Crystal record: Mo2GeSi3 (P4mm)

This crystal was modelled from W2GeSi3 (P4mm; itself made from WSi2 by substitution) by replacing W by Mo.

Method
Structure relaxed by PBEsol in a DFT program. Relaxed separately: the machine-learned potential PET-MAD-S 1.6.

Computing times, on virtual CPUs of a shared Intel Xeon (Granite Rapids) server
Method | k-points | One run
PBEsol | 11×11×5 | 34 s on 1 CPU
PET-MAD-S 1.6 | n/a | under 1 s on 1 CPU
One run is the wall time to compute the 6-atom cell from scratch, at fixed geometry with those k-points, plus any analysis of its bands, orbitals and charges, which differs between methods.

The plasma energy is the unscreened one, from the bands' slopes on the Fermi surface, which was sampled on a fine grid of its own, and not on the k-mesh. It is not the plasmon's energy, which is shifted by transitions between bands. Among metals that have been measured, Drude fits to optical data mostly come within 10% of such values for simple and noble metals. They are up to about 40% lower for transition metals and their compounds, and lower still for strongly correlated ones. The mean over directions is a root mean square. The resistivity is only the part that phonons cause in a perfect, ordered crystal, by the Boltzmann equation with harmonic phonons and no thermal expansion. In tests, half of 39 compounds measured 1.2 to 2 times PBEsol's, in part from their defects. A third measured more, carbides often several times as much, and a few somewhat less. The mean over directions is the inverse of the mean conductivity, and is near a polycrystal's value.

Structure
The crystal is tetragonal, P4mm (No. 99), with a = 3.216 Å, c = 7.917 Å. Its sites are Si 1a (0, 0, 0.668), 1b (1/2, 1/2, 0.834), 1b (1/2, 1/2, 0.158); Ge 1a (0, 0, 0.336); Mo 1a (0, 0, 0.998), 1b (1/2, 1/2, 0.506).

Properties
Property | PBEsol | PET-MAD-S 1.6
Formation energy (eV/atom) | −0.501 | −0.356
Volume per atom (Å³) | 13.65 | 13.71
Resistivity from phonons at 300 K (mean over directions), in μΩ cm | 16.5 | n/a
Drude plasma energy (mean over directions), in eV | 2.32 | n/a

It has no band gap in PBEsol, and the states at the Fermi level are mainly Mo d.

Stability
At 0 K, PBEsol finds no imaginary vibration in a supercell of 108 atoms.